Crystal record: Tc2N3F3 (C2)

This crystal was built from Re2N3F3 (C2; itself made from ReO3 by substitution) by replacing Re by Tc.

The geometry is from PBEsol (VASP, 520 eV cutoff) under symmetry constraints.

Computing times, on virtual CPUs of a shared server
Method | k-points | One run
PBEsol (VASP) | 9×9×9 | 2.1 min on 4 CPUs
One run is the wall time to compute the 8-atom cell from scratch, at fixed geometry with those k-points, plus any analysis of its bands, orbitals and charges, which differs between methods.

The density of states is a broadened average over interpolated bands, and can be 20% or more from the value at the Fermi level itself. The orbitals' densities at the program's own Fermi level add up to more than the PBEsol density of states. Two such values in three are over 10% too low, and some by half.

Method | Formation energy (eV/atom) | Volume per atom (Å³) | Density of states at E_F (states/eV per atom)
PBEsol | −0.880 | 12.18 | 0.12

It has no band gap in PBEsol, and the states at the Fermi level are mainly Tc d and N p. The machine-learned potential SevenNet-l3i5 has no result, as it relaxes the crystal to another structure.

The crystal is monoclinic (C2). Its primitive cell in POSCAR format:
Tc2N3F3
1.0
-0.346 -2.518 -4.2446
-0.346 2.518 -4.2446
4.5593 0 0.0027
N F Tc
3 3 2
Direct
0.6127 0.0027 0.017
0.9973 0.3873 0.983
0.6248 0.3752 0.5
0.9884 0.658 0.4997
0.342 0.0116 0.5003
0.3574 0.6426 0
0.3744 0.2971 0.2387
0.7029 0.6256 0.7613